Relaxed structures: MoOCl4

In MoOCl4, a fraction x of the Cl atoms was replaced by I. Every composition used one cell of 12 atoms with 8 of these sites, and the atoms and the lattice relaxed.

MoOCl4 (started in I4), relaxed in vdW-DF-C09 (SIESTA):
12
Lattice="-4.0575 4.0545 1.9546 4.057 4.0541 1.9543 0.0003 -0.0004 -7.8169" pbc="T T T"
Mo 0 0 -7.766
O 0 0 -5.594
Cl -1.87 3.42 -5.495
Cl 1.87 4.687 -5.495
Mo 0 0 -3.858
Cl 0.634 2.187 -3.541
Cl -0.634 5.921 -3.54
O 0 0 -1.685
Cl -1.87 3.421 -1.586
Cl 1.869 4.688 -1.587
Cl 0.634 2.188 0.367
Cl -0.634 5.921 0.368

Mo2O2ICl7 (P1), relaxed in rev-vdW-DF2 (VASP):
12
Lattice="-4.2909 4.4311 2.0525 4.1409 4.3115 1.9866 0.0609 -0.0927 -7.8756" pbc="T T T"
Mo -4.18 4.32 -5.782
I 1.703 4.941 -5.51
Cl -1.978 3.69 -5.444
O -4.199 4.403 -3.57
Cl 0.625 2.158 -3.511
Cl -0.672 6.446 -3.375
Mo -4.239 4.386 -1.848
Cl 1.983 4.89 -1.638
Cl -2.045 3.765 -1.48
Cl 0.679 2.189 0.281
Cl -0.736 6.503 0.408
O -0.132 8.663 2.36

Mo2O2ICl7 (P1), relaxed in vdW-DF-C09 (SIESTA):
12
Lattice="-4.2029 4.3257 2.0076 4.0531 4.2026 1.9507 0.0525 -0.0786 -7.7441" pbc="T T T"
Mo -4.092 4.222 -5.663
O 0.097 0.011 -5.55
Cl -1.895 3.568 -5.377
I 1.614 4.863 -5.415
Cl 0.627 2.166 -3.408
Cl -0.706 6.251 -3.298
Mo -4.158 4.296 -1.795
Cl 1.89 4.808 -1.615
Cl -1.966 3.649 -1.468
Cl 0.699 2.182 0.234
Cl -0.755 6.299 0.34
O -0.14 8.424 2.288

MoOI2Cl2 (P1), relaxed in r2SCAN+rVV10 (VASP):
12
Lattice="-4.5617 4.2886 1.9486 4.7787 4.5067 1.9478 0.0005 0.0013 -7.7957" pbc="T T T"
Mo 0 0.001 -7.264
Cl -2.357 3.654 -5.634
O 0 0.001 -5.537
I 0.751 2.566 -3.638
I -0.533 6.231 -3.641
Mo 0 0 -3.367
Cl -2.357 3.653 -1.736
Cl 2.575 5.144 -1.737
O 0 0 -1.64
I 0.751 2.566 0.26
I -0.533 6.23 0.257
Cl 2.575 5.143 2.161

MoOI2Cl2 (P1), relaxed in rev-vdW-DF2 (VASP):
12
Lattice="-4.5636 4.3009 1.9181 4.7716 4.5109 1.9154 0.0021 0.0026 -7.673" pbc="T T T"
Mo 0.002 0.003 -7.206
Cl -2.341 3.654 -5.541
O 0.001 0.002 -5.441
I 0.775 2.587 -3.56
I -0.562 6.228 -3.566
Mo 0.001 0.001 -3.37
Cl -2.343 3.652 -1.704
Cl 2.552 5.162 -1.708
O 0 0.001 -1.604
I 0.774 2.586 0.276
I -0.563 6.227 0.27
Cl 2.551 5.161 2.129

MoOI2Cl2 (P1), relaxed in vdW-DF-C09 (SIESTA):
12
Lattice="-4.4874 4.2399 1.8816 4.7081 4.4625 1.8828 -0.0011 0.0001 -7.5287" pbc="T T T"
Mo -0.001 0.001 -7.172
Cl -2.262 3.569 -5.396
O -0.001 0.001 -5.344
I 0.796 2.592 -3.483
I -0.576 6.11 -3.483
Mo 0 0.001 -3.408
O -0.001 0.001 -1.579
Cl -2.262 3.569 -1.632
Cl 2.481 5.132 -1.631
I 0.796 2.592 0.281
I -0.575 6.11 0.281
Cl 2.482 5.132 2.134

Mo2O2I7Cl (P1), relaxed in rev-vdW-DF2 (VASP):
12
Lattice="-4.7488 4.9459 1.8799 4.7205 4.9135 1.898 -0.0167 -0.0041 -7.5448" pbc="T T T"
I -2.159 4.152 -5.374
I 2.083 5.652 -5.342
I 0.765 2.566 -3.492
Cl -0.696 7.543 -3.475
Mo -0.066 9.801 -3.48
I -2.145 4.178 -1.616
I 2.086 5.695 -1.599
O -0.057 9.821 -1.591
I 0.76 2.545 0.29
I -0.807 7.233 0.3
Mo -0.054 9.837 0.291
O -0.054 9.824 2.178

Mo2O2I7Cl (P1), relaxed in vdW-DF-C09 (SIESTA):
12
Lattice="-4.684 4.8555 1.8807 4.6441 4.8161 1.8881 -0.0081 -0.0025 -7.5306" pbc="T T T"
I -2.094 4.052 -5.352
I 2.022 5.585 -5.335
I 0.79 2.561 -3.491
Cl -0.718 7.356 -3.474
Mo -0.078 9.602 -3.475
I -2.082 4.072 -1.611
Mo 4.626 4.799 -1.592
I 2.023 5.617 -1.607
O -0.066 9.63 -1.591
I 0.774 2.535 0.299
I -0.824 7.054 0.297
O -0.064 9.637 2.172

MoOI4 (P1), relaxed in r2SCAN+rVV10 (VASP):
12
Lattice="-4.9368 4.9377 1.8861 4.9336 4.9345 1.8859 0 -0.0028 -7.5367" pbc="T T T"
Mo 0 -0.003 -7.247
O 0 -0.002 -5.365
I -2.327 4.195 -5.363
I 2.324 5.672 -5.364
Mo 0 -0.001 -3.479
I 0.739 2.609 -3.482
I -0.742 7.259 -3.477
O 0 -0.001 -1.596
I -2.327 4.196 -1.594
I 2.324 5.673 -1.596
I 0.739 2.61 0.286
I -0.742 7.261 0.292

MoOI4 (P1), relaxed in rev-vdW-DF2 (VASP):
12
Lattice="-4.8925 4.8921 1.891 4.8888 4.8884 1.8909 0 -0.0026 -7.5568" pbc="T T T"
Mo 0 -0.002 -7.267
O 0 -0.002 -5.379
I -2.278 4.132 -5.377
Mo 0 -0.001 -3.489
I 0.756 2.614 -3.491
I -0.759 7.163 -3.486
O 0 -0.001 -1.601
I -2.278 4.134 -1.599
I 2.274 5.644 -1.6
I 0.756 2.615 0.287
I -0.759 7.164 0.292
I 2.274 5.646 2.178

MoOI4 (P1), relaxed in vdW-DF-C09 (SIESTA):
12
Lattice="-4.8037 4.8038 1.8866 4.8045 4.8041 1.8879 -0.0011 -0.0015 -7.5447" pbc="T T T"
Mo -0.001 -0.001 -7.257
O -0.001 -0.001 -5.371
I -2.197 4.025 -5.37
Mo 0 -0.001 -3.485
I 0.777 2.607 -3.485
I -0.778 6.999 -3.482
O 0 0 -1.599
I -2.197 4.026 -1.598
I 2.197 5.581 -1.596
I 0.778 2.607 0.288
I -0.777 7 0.291
I 2.197 5.582 2.176
